Computed properties of CsK4CuBi2 (R-3m)

This crystal was derived from Cs5CuBi2 (R-3m) by replacing 80% of the Cs by K in an ordered pattern.

How was it computed?
Structure relaxed by HSE06 in the program VASP. Relaxed separately: r2SCAN (VASP) and the machine-learned potential PET-OMat-S.

Computing times, on virtual CPUs of a shared Intel Xeon server
Method | k-points | One run
HSE06 (VASP) | 3×3×3 | 5.1 min on 16 CPUs
r2SCAN (VASP) | 4×4×4 | 3.4 min on 4 CPUs
r2SCANh (VASP) | 3×3×3 | 4.1 min on 16 CPUs
PET-OMat-S | n/a | under 1 s on 1 CPU
One run is the wall time to compute the 8-atom cell from scratch, at fixed geometry with those k-points, plus any analysis of its bands, orbitals and charges, which differs between methods. Semilocal runs correct the energies, forces and stresses of HSE06 (VASP) for a coarse k-mesh, and a single run's time leaves them out.

Spin-orbit coupling is left out of the properties listed below, though the crystal holds Bi. The HSE06 k-mesh is coarse, which can put its gap about 0.05 eV off.

Where are the atoms?
The crystal is trigonal (R-3m). Its primitive cell in POSCAR format:
CsK4CuBi2
1.0
-3.0645 5.3079 0
3.0645 5.3079 0
-3.0645 -1.7693 -9.83
Cu Cs K Bi
1 1 4 2
Direct
0.5 0 0.5
0 0 0
0.1351 0.7297 0.5946
0.8649 0.2703 0.4054
0.2799 0.4401 0.1602
0.7201 0.5599 0.8398
0.4127 0.1747 0.762
0.5873 0.8253 0.238

What does the calculation predict?
Band gap (eV): HSE06 gives 0.80, r2SCAN gives 0.78
Formation energy (eV/atom): HSE06 gives −0.382, r2SCAN gives −0.426, PET-OMat-S gives −0.291
Volume per atom (Å³): HSE06 gives 39.97, r2SCAN gives 39.19, PET-OMat-S gives 40.93
Bulk modulus (GPa): PET-OMat-S gives 12

In HSE06 the gap is indirect; the conduction edge is mainly Bi s and Cu d. BEEF-vdW typically makes a semiconductor's gap 0.9 eV too narrow. BEEF-vdW in the program VASP disagrees on the band gap, giving 0.23 eV. PBEsol in the program VASP disagrees on the band gap, giving 0.37 eV.

What is known of its stability?
At 0 K, PBEsol in the program VASP finds almost no stiffness against one strain. Its HSE06 energy of mixing from Cs5CuBi2 and K5CuBi2 in the R-3m structure is −7 meV/atom.